Computed properties of TaVPd2 (P4mm)

TaVPd2 was built from TaPd (P4/nmm) by replacing 50% of the Ta by V in an ordered pattern.

Method
Structure relaxed by r2SCAN in our DFT code. Also run on that structure: RPA@r2SCAN (VASP). Relaxed separately: the hybrid HSE06 (our DFT code) and PBEsol (our DFT code).

Computing times, on virtual CPUs of a shared AMD EPYC server
Method | k-points | One run
r2SCAN (our DFT code) | 13×13×7 | 53 s on 1 CPU
r2SCAN (VASP) | 13×13×7 | not given
PBEsol (our DFT code) | 13×13×7 | 33 s on 1 CPU
r2SCAN+SOC (our DFT code) | 13×13×7 | 1.8 min on 1 CPU
HSE06 (our DFT code) | 11×11×6 | 46 s on 4 CPUs
RPA@r2SCAN (VASP) | n/a | not given
One run is the wall time to compute the 4-atom cell from scratch, at fixed geometry with those k-points, plus any analysis of its bands, orbitals and charges, which differs between methods. The RPA's time for a cell covers about twenty starts of its program, on the primitive cell and several k-meshes, which count as one run.

The RPA's numerical error is about 5 meV per atom in a crystal with a clear gap and 15 in one without, or at times three times that, so it doesn't resolve smaller differences. The Fermi velocity is from interpolated bands, which at times puts it 10 to 20% too low. HSE06 tends to make a metal's bands too wide and its moments too large, so a GGA is often nearer to measurement. The density of states is a broadened average over interpolated bands, and can be 20% or more from the value at the Fermi level itself.

Structure
Tetragonal, P4mm (No. 99), with a = 3.194 Å, c = 5.988 Å
Pd 1b (1/2, 1/2, 0.630), 1a (0, 0, 0.353)
V 1b (1/2, 1/2, 0.144)
Ta 1a (0, 0, 0.873)

Properties
Property | r2SCAN | HSE06 | PBEsol | RPA@r2SCAN
Formation energy (eV/atom) | −0.276 | −0.367 | −0.273 | −0.305
Volume per atom (Å³) | 15.28 | 15.20 | 14.99 | n/a
Bulk modulus (GPa) | n/a | n/a | 216 | n/a
Density of states at E_F (states/eV per atom) | 0.83 | 0.66 | 0.87 | n/a
Highest phonon at Γ (cm⁻¹) | 260 | 273 | 257 | n/a
Mean Fermi velocity (10⁵ m/s) | 3.0 | 3.6 | 2.9 | n/a

It has no band gap in r2SCAN. It has none in HSE06 either.

Stability
At 0 K, r2SCAN finds no imaginary vibration at the zone centre.